PbZn3Se3Te (R3m)

PbZn3Se3Te was derived from MgZn3Se3Te (R3m; itself made from ZnSe by substitution) by replacing Mg by Be, then replacing Be by Cd, then replacing Cd by Pb.

Our DFT code relaxed the cell in r2SCAN, with our DFT code's soft PAW datasets, plane waves to 500 eV, Gaussian smearing of 0.02 eV. A copy was also relaxed with the hybrid HSE06 (our DFT code), PBEsol (our DFT code) and the machine-learned potential PET-OMAD-S.

Computing times, on virtual CPUs of a shared AMD EPYC server
Method | k-points | One run
r2SCAN (our DFT code) | 7×7×7 | 2 min on 1 CPU
PBEsol (our DFT code) | 7×7×7 | 73 s on 1 CPU
r2SCAN+rVV10 (our DFT code) | 7×7×7 | 86 s on 1 CPU
HSE12 (VASP) | 4×4×4 | not given
HSE06 (our DFT code) | 4×4×4 | 1.7 min on 2 CPUs
PET-OMAD-S | n/a | under 1 s on 1 CPU
One run is the wall time to compute the 8-atom cell from scratch, at fixed geometry with those k-points, plus any analysis of its bands, orbitals and charges, which differs between methods. Semilocal runs correct the energies, forces and stresses of HSE06 (our DFT code) for a coarse k-mesh, and a single run's time leaves them out.

A machine-learned potential finds that this structure, once disturbed, distorts and gains at least 49 meV per atom. Spin-orbit coupling is left out of the properties listed below, though the crystal holds Pb and Te. The HSE06 k-mesh is coarse, which can put its gap about 0.05 eV off.

The crystal is trigonal (R3m). Its primitive cell in fractional coordinates:
a, b, c = 4.158, 4.158, 15.013 Å; α, β, γ = 97.96°, 97.96°, 60°
Pb 0.7475 0.7475 0.2425
Zn 0.9896 0.9896 0.9688
Zn 0.2514 0.2514 0.7543
Zn 0.5133 0.5133 0.54
Se 0.308 0.308 0.924
Se 0.5694 0.5694 0.7083
Se 0.0461 0.0461 0.1383
Te 0.8246 0.8246 0.4737

Property | r2SCAN | HSE06 | PBEsol | PET-OMAD-S
Band gap (eV) | 0.20 | 0.69 | 0.00 | n/a
Formation energy (eV/atom) | −0.631 | −0.645 | −0.460 | −0.474
Volume per atom (Å³) | 27.73 | 28.15 | 27.12 | 27.09
Harmonic-mean electron mass (m_e) | n/a | 0.603 | n/a | n/a
Harmonic-mean hole mass (m_e) | n/a | 0.32 | n/a | n/a
Highest TO phonon at Γ (cm⁻¹) | 216 | n/a | 216 | 215

At 0 K, r2SCAN finds a vibration that is very soft or unstable.